Relaxed structures: TlCdRhCl6

In TlCdRhCl6, every Cl atom was replaced by F, Br or I. Each began in the structure of TlCdRhCl6, and the atoms and the lattice relaxed within its symmetry.

TlCdRhCl6 (P312), relaxed in rMS-RPBEl (VASP):
{"group": "P312", "cell": {"a": 6.664, "c": 7.303}, "sites": [["Cd", "1f", "2/3", "1/3", 0.5], ["Cl", "6l", 0.2975, 0.0163, 0.6879], ["Rh", "1b", 0, 0, 0.5], ["Tl", "1c", "1/3", "2/3", 0]]}

TlCdRhF6 (P312), relaxed in PBEsol (our DFT code) (doubtful: two programs disagree under PBEsol):
{"group": "P312", "cell": {"a": 5.669, "c": 5.779}, "sites": [["Cd", "1f", "2/3", "1/3", 0.5], ["F", "6l", 0.2984, 0.0145, 0.689], ["Rh", "1b", 0, 0, 0.5], ["Tl", "1c", "1/3", "2/3", 0]]}

TlCdRhF6 (P312), relaxed in r2SCAN (our DFT code) (doubtful: two programs disagree under PBEsol):
{"group": "P312", "cell": {"a": 5.666, "c": 5.842}, "sites": [["Cd", "1f", "2/3", "1/3", 0.5], ["F", "6l", 0.2994, 0.0149, 0.6883], ["Rh", "1b", 0, 0, 0.5], ["Tl", "1c", "1/3", "2/3", 0]]}

TlCdRhF6 (P312), relaxed in rMS-RPBEl (VASP):
{"group": "P312", "cell": {"a": 5.794, "c": 6.126}, "sites": [["Cd", "1f", "2/3", "1/3", 0.5], ["F", "6l", 0.2972, 0.0172, 0.6819], ["Rh", "1b", 0, 0, 0.5], ["Tl", "1c", "1/3", "2/3", 0]]}

TlCdRhBr6 (P312), relaxed in PBEsol (our DFT code):
{"group": "P312", "cell": {"a": 6.811, "c": 7.004}, "sites": [["Br", "6l", 0.3014, 0.0155, 0.707], ["Cd", "1f", "2/3", "1/3", 0.5], ["Rh", "1b", 0, 0, 0.5], ["Tl", "1c", "1/3", "2/3", 0]]}

TlCdRhBr6 (P312), relaxed in r2SCAN (our DFT code):
{"group": "P312", "cell": {"a": 6.869, "c": 7.196}, "sites": [["Br", "6l", 0.3025, 0.0153, 0.7038], ["Cd", "1f", "2/3", "1/3", 0.5], ["Rh", "1b", 0, 0, 0.5], ["Tl", "1c", "1/3", "2/3", 0]]}

TlCdRhBr6 (P312), relaxed in rMS-RPBEl (VASP):
{"group": "P312", "cell": {"a": 7.011, "c": 7.559}, "sites": [["Br", "6l", 0.2997, 0.0172, 0.6934], ["Cd", "1f", "2/3", "1/3", 0.5], ["Rh", "1b", 0, 0, 0.5], ["Tl", "1c", "1/3", "2/3", 0]]}

TlCdRhI6 (P312), relaxed in PBEsol (our DFT code):
{"group": "P312", "cell": {"a": 7.293, "c": 7.289}, "sites": [["Cd", "1f", "2/3", "1/3", 0.5], ["I", "6l", 0.303, 0.0176, 0.7154], ["Rh", "1b", 0, 0, 0.5], ["Tl", "1c", "1/3", "2/3", 0]]}

TlCdRhI6 (P312), relaxed in r2SCAN (our DFT code):
{"group": "P312", "cell": {"a": 7.395, "c": 7.517}, "sites": [["Cd", "1f", "2/3", "1/3", 0.5], ["I", "6l", 0.3037, 0.0173, 0.7112], ["Rh", "1b", 0, 0, 0.5], ["Tl", "1c", "1/3", "2/3", 0]]}

TlCdRhI6 (P312), relaxed in rMS-RPBEl (VASP):
{"group": "P312", "cell": {"a": 7.506, "c": 7.916}, "sites": [["Cd", "1f", "2/3", "1/3", 0.5], ["I", "6l", 0.3001, 0.0184, 0.6988], ["Rh", "1b", 0, 0, 0.5], ["Tl", "1c", "1/3", "2/3", 0]]}

TlCdRhBr6 (P312), held on the lattice of TlCdRhCl6, relaxed in HSE06 (our DFT code):
{"group": "P312", "cell": {"a": 6.545, "c": 7.107}, "sites": [["Br", "6l", 0.3039, 0.0104, 0.7103], ["Cd", "1f", "2/3", "1/3", 0.5], ["Rh", "1b", 0, 0, 0.5], ["Tl", "1c", "1/3", "2/3", 0]]}

TlCdRhBr6 (P312), held on the lattice of TlCdRhCl6, relaxed in PBEsol (our DFT code):
{"group": "P312", "cell": {"a": 6.475, "c": 6.816}, "sites": [["Br", "6l", 0.3049, 0.012, 0.7198], ["Cd", "1f", "2/3", "1/3", 0.5], ["Rh", "1b", 0, 0, 0.5], ["Tl", "1c", "1/3", "2/3", 0]]}

TlCdRhBr6 (P312), held on the lattice of TlCdRhCl6, relaxed in r2SCAN (our DFT code):
{"group": "P312", "cell": {"a": 6.513, "c": 6.989}, "sites": [["Br", "6l", 0.3059, 0.0107, 0.7161], ["Cd", "1f", "2/3", "1/3", 0.5], ["Rh", "1b", 0, 0, 0.5], ["Tl", "1c", "1/3", "2/3", 0]]}

TlCdRhBr6 (P312), held on the lattice of TlCdRhCl6, relaxed in rMS-RPBEl (VASP):
{"group": "P312", "cell": {"a": 6.664, "c": 7.304}, "sites": [["Br", "6l", 0.303, 0.0109, 0.7053], ["Cd", "1f", "2/3", "1/3", 0.5], ["Rh", "1b", 0, 0, 0.5], ["Tl", "1c", "1/3", "2/3", 0]]}
